Relaxed structures: MgAu2Al

Films of MgAu2Al with (10-10) faces were cut to different thicknesses. Each has the bulk's composition, and bare surfaces. Indices refer to the conventional cell of the ordered crystal (P63/mmc). The in-plane lattice was held at the bulk's, and all atoms relaxed.

The (10-10) surface of MgAu2Al (P63/mmc), 3.8 Å film, relaxed in PBE:
8
Lattice="4.4118 0 0 0 8.7151 0 0 0 15.5473" pbc="T T F"
Au 0 0.721 6.455
Au 0 3.637 6.455
Mg 0 6.536 6.77
Al 2.206 0 7.774
Al 2.206 4.358 7.774
Mg 0 2.179 8.777
Au 0 5.078 9.093
Au 0 7.994 9.093

The (10-10) surface of MgAu2Al (P63/mmc), 7.6 Å film, relaxed in PBE:
16
Lattice="4.4118 0 0 0 8.7151 0 0 0 19.3682" pbc="T T F"
Au 0 0.791 6.597
Au 0 3.566 6.597
Mg 0 6.536 6.79
Al 2.206 4.383 7.626
Al 2.206 8.69 7.626
Mg 0 2.179 9.059
Au 0 5.138 9.221
Au 0 7.934 9.221
Au 2.206 0.781 10.147
Au 2.206 3.577 10.147
Mg 2.206 6.536 10.309
Al 0 0.025 11.742
Al 0 4.332 11.742
Mg 2.206 2.179 12.578
Au 2.206 5.149 12.771
Au 2.206 7.924 12.771

The (10-10) surface of MgAu2Al (P63/mmc), 11.5 Å film, relaxed in PBE:
24
Lattice="4.4118 0 0 0 8.7151 0 0 0 23.1891" pbc="T T F"
Au 0 0.798 6.604
Au 0 3.56 6.604
Mg 0 6.536 6.725
Al 2.206 0.083 7.676
Al 2.206 4.274 7.676
Mg 0 2.179 9.114
Au 0 5.136 9.123
Au 0 7.937 9.123
Au 2.206 0.749 10.28
Au 2.206 3.608 10.28
Mg 2.206 6.536 10.366
Al 0 0 11.595
Al 0 4.358 11.595
Mg 2.206 2.179 12.823
Au 2.206 5.107 12.909
Au 2.206 7.966 12.909
Au 0 0.779 14.066
Au 0 3.579 14.066
Mg 0 6.536 14.075
Al 2.206 4.441 15.513
Al 2.206 8.632 15.513
Mg 0 2.179 16.464
Au 0 5.155 16.585
Au 0 7.917 16.585
